Relaxed structures: In5GaAs3Sb3

In In5GaAs3Sb3, every As atom was replaced by N or P. Each began in the structure of In5GaAs3Sb3, and the atoms and the lattice relaxed within its symmetry.

In5GaAs3Sb3 (P3m1), relaxed in PBEsol (VASP):
{"group": "P3m1", "cell": {"a": 4.413, "c": 21.672}, "sites": [["As", "1a", 0, 0, 0.5168], ["As", "1b", "1/3", "2/3", 0.6606], ["As", "1c", "2/3", "1/3", 0.82], ["Ga", "1b", "1/3", "2/3", 0.547], ["In", "1a", 0, 0, 0.3955], ["In", "1a", 0, 0, 0.8578], ["In", "1b", "1/3", "2/3", 0.0374], ["In", "1c", "2/3", "1/3", 0.2166], ["In", "1c", "2/3", "1/3", 0.6979], ["Sb", "1a", 0, 0, 0.9881], ["Sb", "1b", "1/3", "2/3", 0.1668], ["Sb", "1c", "2/3", "1/3", 0.3455]]}

In5GaN3Sb3 (P3m1), unstable to distortion according to a learned potential, relaxed in r2SCAN (VASP):
{"group": "P3m1", "cell": {"a": 3.328, "c": 26.998}, "sites": [["Ga", "1b", "1/3", "2/3", 0.5868], ["In", "1a", 0, 0, 0.4826], ["In", "1a", 0, 0, 0.8019], ["In", "1b", "1/3", "2/3", 0.0279], ["In", "1c", "2/3", "1/3", 0.2525], ["In", "1c", "2/3", "1/3", 0.6896], ["N", "1a", 0, 0, 0.5647], ["N", "1b", "1/3", "2/3", 0.6581], ["N", "1c", "2/3", "1/3", 0.7689], ["Sb", "1a", 0, 0, 0.9082], ["Sb", "1b", "1/3", "2/3", 0.1427], ["Sb", "1c", "2/3", "1/3", 0.3659]]}

In5GaN3Sb3 (P3m1), unstable to distortion according to a learned potential, relaxed in PBEsol (VASP):
{"group": "P3m1", "cell": {"a": 3.324, "c": 26.235}, "sites": [["Ga", "1b", "1/3", "2/3", 0.5839], ["In", "1a", 0, 0, 0.477], ["In", "1a", 0, 0, 0.8047], ["In", "1b", "1/3", "2/3", 0.0291], ["In", "1c", "2/3", "1/3", 0.2497], ["In", "1c", "2/3", "1/3", 0.6895], ["N", "1a", 0, 0, 0.5615], ["N", "1b", "1/3", "2/3", 0.6571], ["N", "1c", "2/3", "1/3", 0.7709], ["Sb", "1a", 0, 0, 0.9141], ["Sb", "1b", "1/3", "2/3", 0.1468], ["Sb", "1c", "2/3", "1/3", 0.3656]]}

In5GaP3Sb3 (P3m1), relaxed in r2SCAN (VASP):
{"group": "P3m1", "cell": {"a": 4.354, "c": 21.465}, "sites": [["Ga", "1b", "1/3", "2/3", 0.5504], ["In", "1a", 0, 0, 0.4023], ["In", "1a", 0, 0, 0.8512], ["In", "1b", "1/3", "2/3", 0.0354], ["In", "1c", "2/3", "1/3", 0.219], ["In", "1c", "2/3", "1/3", 0.6959], ["P", "1a", 0, 0, 0.5209], ["P", "1b", "1/3", "2/3", 0.6606], ["P", "1c", "2/3", "1/3", 0.8155], ["Sb", "1a", 0, 0, 0.9832], ["Sb", "1b", "1/3", "2/3", 0.1663], ["Sb", "1c", "2/3", "1/3", 0.3494]]}

In5GaP3Sb3 (P3m1), relaxed in PBEsol (VASP):
{"group": "P3m1", "cell": {"a": 4.33, "c": 21.372}, "sites": [["Ga", "1b", "1/3", "2/3", 0.5504], ["In", "1a", 0, 0, 0.4029], ["In", "1a", 0, 0, 0.8506], ["In", "1b", "1/3", "2/3", 0.0353], ["In", "1c", "2/3", "1/3", 0.2192], ["In", "1c", "2/3", "1/3", 0.6957], ["P", "1a", 0, 0, 0.5215], ["P", "1b", "1/3", "2/3", 0.6609], ["P", "1c", "2/3", "1/3", 0.8154], ["Sb", "1a", 0, 0, 0.9827], ["Sb", "1b", "1/3", "2/3", 0.166], ["Sb", "1c", "2/3", "1/3", 0.3495]]}

In5GaP3Sb3 (P3m1), held on the lattice of In5GaAs3Sb3, relaxed in r2SCAN (VASP):
{"group": "P3m1", "cell": {"a": 4.433, "c": 21.766}, "sites": [["Ga", "1b", "1/3", "2/3", 0.5508], ["In", "1a", 0, 0, 0.4017], ["In", "1a", 0, 0, 0.8514], ["In", "1b", "1/3", "2/3", 0.0352], ["In", "1c", "2/3", "1/3", 0.2186], ["In", "1c", "2/3", "1/3", 0.696], ["P", "1a", 0, 0, 0.5201], ["P", "1b", "1/3", "2/3", 0.6606], ["P", "1c", "2/3", "1/3", 0.8155], ["Sb", "1a", 0, 0, 0.984], ["Sb", "1b", "1/3", "2/3", 0.1667], ["Sb", "1c", "2/3", "1/3", 0.3495]]}

In5GaP3Sb3 (P3m1), held on the lattice of In5GaAs3Sb3, relaxed in PBEsol (VASP):
{"group": "P3m1", "cell": {"a": 4.413, "c": 21.671}, "sites": [["Ga", "1b", "1/3", "2/3", 0.5506], ["In", "1a", 0, 0, 0.4021], ["In", "1a", 0, 0, 0.851], ["In", "1b", "1/3", "2/3", 0.0351], ["In", "1c", "2/3", "1/3", 0.2187], ["In", "1c", "2/3", "1/3", 0.6959], ["P", "1a", 0, 0, 0.5205], ["P", "1b", "1/3", "2/3", 0.6608], ["P", "1c", "2/3", "1/3", 0.8156], ["Sb", "1a", 0, 0, 0.9836], ["Sb", "1b", "1/3", "2/3", 0.1666], ["Sb", "1c", "2/3", "1/3", 0.3495]]}
